Relaxed structures: UGeTe

One point defect at a time was put into UGeTe: Te vacancy; Ge-on-Te antisite; U vacancy. The perfect cell has 30 atoms. In each cell the atoms and the lattice relaxed.

A neutral Te vacancy in UGeTe (I4/mmm), 30-atom cell, spin-polarized, relaxed in PBEsol:
{"group": "I4", "cell": {"a": 9.054, "c": 16.924}, "sites": [["Ge", "4b", 0, 0.5, 0.0991], ["Ge", "8c", 0.0994, 0.8028, 0.1], ["Ge", "8c", 0.1036, 0.7943, 0.5988], ["Te", "2a", 0, 0, 0.2851], ["Te", "8c", 0.0968, 0.2993, 0.4168], ["Te", "8c", 0.0992, 0.2918, 0.7856], ["U", "2a", 0, 0, 0.4792], ["U", "2a", 0, 0, 0.7157], ["U", "8c", 0.0967, 0.3015, 0.2251], ["U", "8c", 0.0982, 0.2955, 0.975]]}

A neutral Ge-on-Te antisite in UGeTe (I4/mmm), 30-atom cell, spin-polarized, relaxed in PBEsol:
{"group": "I4", "cell": {"a": 9.098, "c": 16.705}, "sites": [["Ge", "2a", 0, 0, 0.9436], ["Ge", "4b", 0, 0.5, 0.0981], ["Ge", "8c", 0.0992, 0.7998, 0.599], ["Ge", "8c", 0.1, 0.8002, 0.0987], ["Te", "2a", 0, 0, 0.2818], ["Te", "8c", 0.099, 0.3008, 0.4165], ["Te", "8c", 0.1, 0.2968, 0.7834], ["U", "2a", 0, 0, 0.4748], ["U", "2a", 0, 0, 0.7244], ["U", "8c", 0.0988, 0.3008, 0.2233], ["U", "8c", 0.0996, 0.2965, 0.974]]}

A neutral U vacancy in UGeTe (I4/mmm), 30-atom cell, spin-polarized, relaxed in PBEsol:
{"group": "I4", "cell": {"a": 9.115, "c": 16.447}, "sites": [["Ge", "4b", 0, 0.5, 0.3013], ["Ge", "8c", 0.0986, 0.8009, 0.7953], ["Ge", "8c", 0.1018, 0.8008, 0.3003], ["Te", "2a", 0, 0, 0.1161], ["Te", "2a", 0, 0, 0.4796], ["Te", "8c", 0.0979, 0.2871, 0.624], ["Te", "8c", 0.0983, 0.2981, 0.9807], ["U", "2a", 0, 0, 0.9174], ["U", "8c", 0.0958, 0.3024, 0.174], ["U", "8c", 0.0989, 0.2987, 0.4278]]}
